Relaxed structures: CoCuC2

In CoCuC2, every Cu atom was replaced by Ni, Ag or Au. Each began in the structure of CoCuC2, and the atoms and the lattice relaxed within its symmetry.

CoAuC2 (Amm2), held on the lattice of CoCuC2, spin-polarized, relaxed in PBE (VASP):
{"group": "Amm2", "cell": {"a": 2.503, "b": 3.902, "c": 7.13}, "sites": [["Au", "2a", 0, 0, 0.1679], ["C", "2a", 0, 0, 0.4531], ["C", "2b", 0.5, 0, 0.5518], ["Co", "2b", 0.5, 0, 0.8272]]}
